Relaxed structures: ZnSnF6

Biaxial strain was applied to ZnSnF6 in the (100) plane. Positive strain is tensile. Indices refer to the conventional cell of the ordered crystal (Pm). The atoms and the rest of the lattice relaxed, so that the only stress is the imposed one.

ZnSnF6 (Pm), -1.5% biaxial strain in the (100) plane, relaxed in PBE:
{"group": "Pm", "cell": {"a": 4.213, "b": 5.602, "c": 4.974, "beta": 114.09}, "sites": [["F", "1a", 0.9716, 0, 0.2792], ["F", "1b", 0.989, 0.5, 0.2528], ["F", "2c", 0.3299, 0.2399, 0.9674], ["F", "2c", 0.6402, 0.2447, 0.594], ["Sn", "1a", 0.4657, 0, 0.2844], ["Zn", "1b", 0.6335, 0.5, 0.8827]]}

ZnSnF6 (Pm), -3% biaxial strain in the (100) plane, relaxed in PBE:
{"group": "Pm", "cell": {"a": 4.234, "b": 5.517, "c": 4.899, "beta": 113.94}, "sites": [["F", "1a", 0.9612, 0, 0.2708], ["F", "1b", 0.0016, 0.5, 0.2645], ["F", "2c", 0.3257, 0.2431, 0.9613], ["F", "2c", 0.6448, 0.2457, 0.5952], ["Sn", "1a", 0.4517, 0, 0.2819], ["Zn", "1b", 0.6444, 0.5, 0.8919]]}

ZnSnF6 (Pm), -4.5% biaxial strain in the (100) plane, relaxed in PBE:
{"group": "Pm", "cell": {"a": 4.309, "b": 5.431, "c": 4.823, "beta": 114.38}, "sites": [["F", "1a", 0.9485, 0, 0.2626], ["F", "1b", 0.0237, 0.5, 0.2732], ["F", "2c", 0.325, 0.2449, 0.9547], ["F", "2c", 0.6508, 0.2466, 0.5963], ["Sn", "1a", 0.4244, 0, 0.2808], ["Zn", "1b", 0.652, 0.5, 0.9035]]}

ZnSnF6 (Pm), -4.5% biaxial strain in the (100) plane, other dimensions held, relaxed in PBE:
{"group": "Pm", "cell": {"a": 4.17, "b": 5.431, "c": 4.823, "beta": 113.25}, "sites": [["F", "1a", 0.9486, 0, 0.2597], ["F", "1b", 0.0117, 0.5, 0.2789], ["F", "2c", 0.3191, 0.2463, 0.9559], ["F", "2c", 0.6487, 0.2464, 0.5958], ["Sn", "1a", 0.4446, 0, 0.2797], ["Zn", "1b", 0.6594, 0.5, 0.9004]]}
